GeSi5P4N4 (Pm)

GeSi5P4N4 was derived from GeSi5N8 (Pm; itself made from Si3N4 by substitution) by replacing 50% of the N by P in an ordered pattern.

VASP relaxed the cell in PBE, with PBE PAW potentials (N, Si, P, Ge_d), a 520 eV cutoff, Gaussian smearing of 0.1 eV.

Computing times, on virtual CPUs of a shared server
Method | k-points | One run
PBE (VASP) | 5×11×5 | 2.7 min on 6 CPUs
LAK (VASP) | 5×11×5 | 4.9 min on 16 CPUs
One run is the wall time to compute the 14-atom cell from scratch, at fixed geometry with those k-points, plus any analysis of its bands, orbitals and charges, which differs between methods.

A machine-learned potential finds that this structure, once disturbed, distorts and gains at least 6 meV per atom. The density of states is a broadened average over interpolated bands, and can be 20% or more from the value at the Fermi level itself. The formation energy's elemental references include orthorhombic P.

The crystal is monoclinic, Pm (No. 6), with a = 8.629 Å, b = 3.312 Å, c = 8.705 Å, β = 118.4°. Its sites are N 1a (0.336, 0, 0.675), 1a (0.312, 0, 0.317), 1a (0.695, 0, 0.988), 1a (0.997, 0, 0.680); P 1b (0.660, 1/2, 0.336), 1b (0.017, 1/2, 0.374), 1b (0.336, 1/2, 0.991), 1b (0.642, 1/2, 0.644); Si 1a (0.205, 0, 0.445), 1b (0.385, 1/2, 0.284), 1a (0.569, 0, 0.761), 1a (0.229, 0, 0.806), 1b (0.899, 1/2, 0.593); Ge 1b (0.719, 1/2, 0.107).

Method | Formation energy (eV/atom) | Volume per atom (Å³) | Density of states within 0.4 eV of E_F (states/eV per atom)
PBE | −0.200 | 15.63 | 0.08

It has no band gap in PBE. The machine-learned potential PET-OMat-S has no result, as it relaxes the crystal to another structure.